Relaxed structures: ZrMo5N6

Biaxial strain was applied to ZrMo5N6 in the (010) plane. Positive strain is tensile. Indices refer to the conventional cell of the ordered crystal (C2/m). On the hexagonal axes of the simpler crystal in which Zr and Mo aren't told apart, (010) is of the type {11-20}. The atoms and the rest of the lattice relaxed, so that the only stress is the imposed one.

ZrMo5N6 (C2/m), +1% biaxial strain in the (010) plane, relaxed in PBEsol (VASP):
{"group": "C2/m", "cell": {"a": 15.015, "b": 2.858, "c": 5.748, "beta": 90.07}, "sites": [["Mo", "2d", 0, 0.5, 0.5], ["Mo", "4i", 0.1676, 0, 0.4995], ["Mo", "4i", 0.1727, 0, 0], ["N", "4i", 0.0586, 0, 0.2588], ["N", "4i", 0.1135, 0.5, 0.7455], ["N", "4i", 0.2218, 0.5, 0.2517], ["Zr", "2b", 0, 0.5, 0]]}

ZrMo5N6 (C2/m), +2% biaxial strain in the (010) plane, relaxed in PBEsol (VASP):
{"group": "C2/m", "cell": {"a": 15.164, "b": 2.839, "c": 5.805, "beta": 90.07}, "sites": [["Mo", "2d", 0, 0.5, 0.5], ["Mo", "4i", 0.1676, 0, 0.4993], ["Mo", "4i", 0.1729, 0, 0.9999], ["N", "4i", 0.0593, 0, 0.2598], ["N", "4i", 0.1129, 0.5, 0.7447], ["N", "4i", 0.2224, 0.5, 0.2508], ["Zr", "2b", 0, 0.5, 0]]}

ZrMo5N6 (C2/m), +3% biaxial strain in the (010) plane, relaxed in PBEsol (VASP):
{"group": "C2/m", "cell": {"a": 15.312, "b": 2.82, "c": 5.862, "beta": 90.07}, "sites": [["Mo", "2d", 0, 0.5, 0.5], ["Mo", "4i", 0.1675, 0, 0.499], ["Mo", "4i", 0.1733, 0, 0.9995], ["N", "4i", 0.0599, 0, 0.2608], ["N", "4i", 0.1123, 0.5, 0.7438], ["N", "4i", 0.223, 0.5, 0.2499], ["Zr", "2b", 0, 0.5, 0]]}

ZrMo5N6 (C2/m), +3% biaxial strain in the (010) plane, other dimensions held, relaxed in PBEsol (VASP):
{"group": "C2/m", "cell": {"a": 15.312, "b": 2.878, "c": 5.862, "beta": 90.07}, "sites": [["Mo", "2d", 0, 0.5, 0.5], ["Mo", "4i", 0.1673, 0, 0.4992], ["Mo", "4i", 0.1737, 0, 0.9997], ["N", "4i", 0.0587, 0, 0.2602], ["N", "4i", 0.1131, 0.5, 0.7437], ["N", "4i", 0.2222, 0.5, 0.25], ["Zr", "2b", 0, 0.5, 0]]}
